Relaxed structures: Ga7P3As4

In Ga7P3As4, every P atom was replaced by N or Sb. Each began in the structure of Ga7P3As4, and the atoms and the lattice relaxed within its symmetry.

Ga7P3As4 (R3m), relaxed in PBEsol:
{"group": "R3m", "cell": {"a": 3.934, "c": 67.476}, "sites": [["As", "3a", 0, 0, 0.0363], ["As", "3a", 0, 0, 0.3208], ["As", "3a", 0, 0, 0.6054], ["As", "3a", 0, 0, 0.7517], ["Ga", "3a", 0, 0, 0], ["Ga", "3a", 0, 0, 0.1436], ["Ga", "3a", 0, 0, 0.2846], ["Ga", "3a", 0, 0, 0.4309], ["Ga", "3a", 0, 0, 0.5691], ["Ga", "3a", 0, 0, 0.7155], ["Ga", "3a", 0, 0, 0.8564], ["P", "3a", 0, 0, 0.1786], ["P", "3a", 0, 0, 0.4659], ["P", "3a", 0, 0, 0.8914]]}

Ga7N3As4 (R3m), relaxed in PBEsol:
{"group": "R3m", "cell": {"a": 3.657, "c": 63.405}, "sites": [["As", "3a", 0, 0, 0.241], ["As", "3a", 0, 0, 0.4029], ["As", "3a", 0, 0, 0.6823], ["As", "3a", 0, 0, 0.9616], ["Ga", "3a", 0, 0, 0.1468], ["Ga", "3a", 0, 0, 0.2788], ["Ga", "3a", 0, 0, 0.4416], ["Ga", "3a", 0, 0, 0.5577], ["Ga", "3a", 0, 0, 0.7205], ["Ga", "3a", 0, 0, 0.8521], ["Ga", "3a", 0, 0, 0.9996], ["N", "3a", 0, 0, 0.1162], ["N", "3a", 0, 0, 0.5273], ["N", "3a", 0, 0, 0.8217]]}

Ga7Sb3As4 (R3m), relaxed in r2SCAN:
{"group": "R3m", "cell": {"a": 4.154, "c": 71.202}, "sites": [["As", "3a", 0, 0, 0.2535], ["As", "3a", 0, 0, 0.3894], ["As", "3a", 0, 0, 0.6774], ["As", "3a", 0, 0, 0.9655], ["Ga", "3a", 0, 0, 0], ["Ga", "3a", 0, 0, 0.1412], ["Ga", "3a", 0, 0, 0.2881], ["Ga", "3a", 0, 0, 0.4238], ["Ga", "3a", 0, 0, 0.5761], ["Ga", "3a", 0, 0, 0.712], ["Ga", "3a", 0, 0, 0.8586], ["Sb", "3a", 0, 0, 0.1041], ["Sb", "3a", 0, 0, 0.5388], ["Sb", "3a", 0, 0, 0.8215]]}

Ga7Sb3As4 (R3m), relaxed in PBEsol:
{"group": "R3m", "cell": {"a": 4.145, "c": 71.02}, "sites": [["As", "3a", 0, 0, 0.0346], ["As", "3a", 0, 0, 0.3227], ["As", "3a", 0, 0, 0.6107], ["As", "3a", 0, 0, 0.7465], ["Ga", "3a", 0, 0, 0.1414], ["Ga", "3a", 0, 0, 0.2881], ["Ga", "3a", 0, 0, 0.4237], ["Ga", "3a", 0, 0, 0.5763], ["Ga", "3a", 0, 0, 0.7118], ["Ga", "3a", 0, 0, 0.8589], ["Ga", "3a", 0, 0, 0], ["Sb", "3a", 0, 0, 0.1784], ["Sb", "3a", 0, 0, 0.461], ["Sb", "3a", 0, 0, 0.8959]]}
